Relaxed structures: TaMn2In

In TaMn2In, the spins of the Mn atoms were started parallel, alternating in sign from one plane of Mn to the next, or absent. Indices refer to the conventional cell of the ordered crystal (P4/mmm). The atoms, the lattice and the sizes of the moments relaxed in each state.

TaMn2In (P4/mmm), spins ferromagnetic, relaxed in PBEsol (VASP):
{"group": "P4/mmm", "cell": {"a": 3.145, "c": 5.988}, "sites": [["In", "1d", 0.5, 0.5, 0.5], ["Mn", "2g", 0, 0, 0.2264], ["Ta", "1c", 0.5, 0.5, 0]]}

TaMn2In (P4/mmm), spins ferromagnetic, relaxed in r2SCAN (VASP) (doubtful):
{"group": "P4/mmm", "cell": {"a": 3.277, "c": 6.267}, "sites": [["In", "1d", 0.5, 0.5, 0.5], ["Mn", "2g", 0, 0, 0.2229], ["Ta", "1c", 0.5, 0.5, 0]]}

TaMn2In (P4/mmm), spins alternating (001) planes, relaxed in PBEsol (VASP):
{"group": "P4/mmm", "cell": {"a": 3.096, "c": 6.053}, "sites": [["In", "1d", 0.5, 0.5, 0.5], ["Mn", "2g", 0, 0, 0.2271], ["Ta", "1c", 0.5, 0.5, 0]]}

TaMn2In (started in P4/mmm), spins alternating (100) planes, relaxed in PBEsol (VASP):
{"group": "Pmmm", "cell": {"a": 3.126, "b": 3.166, "c": 5.974}, "sites": [["In", "1h", 0.5, 0.5, 0.5], ["Mn", "2q", 0, 0, 0.2219], ["Ta", "1f", 0.5, 0.5, 0]]}

TaMn2In (P4/mmm), spins alternating (110) planes, relaxed in PBEsol (VASP):
{"group": "P4/mmm", "cell": {"a": 3.131, "c": 6.003}, "sites": [["In", "1d", 0.5, 0.5, 0.5], ["Mn", "2g", 0, 0, 0.2242], ["Ta", "1c", 0.5, 0.5, 0]]}

TaMn2In (P4/mmm), spins alternating (110) planes, relaxed in r2SCAN (VASP):
{"group": "P4/mmm", "cell": {"a": 3.232, "c": 6.397}, "sites": [["In", "1d", 0.5, 0.5, 0.5], ["Mn", "2g", 0, 0, 0.2232], ["Ta", "1c", 0.5, 0.5, 0]]}

TaMn2In (P4/mmm), no spin, relaxed in PBEsol (VASP):
{"group": "P4/mmm", "cell": {"a": 3.096, "c": 6.053}, "sites": [["In", "1d", 0.5, 0.5, 0.5], ["Mn", "2g", 0, 0, 0.2271], ["Ta", "1c", 0.5, 0.5, 0]]}

TaMn2In (P4/mmm), no spin, relaxed in OFR2 (VASP):
{"group": "P4/mmm", "cell": {"a": 3.099, "c": 6.063}, "sites": [["In", "1d", 0.5, 0.5, 0.5], ["Mn", "2g", 0, 0, 0.2278], ["Ta", "1c", 0.5, 0.5, 0]]}

TaMn2In (P4/mmm), no spin, relaxed in r2SCAN (VASP):
{"group": "P4/mmm", "cell": {"a": 3.112, "c": 6.113}, "sites": [["In", "1d", 0.5, 0.5, 0.5], ["Mn", "2g", 0, 0, 0.2272], ["Ta", "1c", 0.5, 0.5, 0]]}
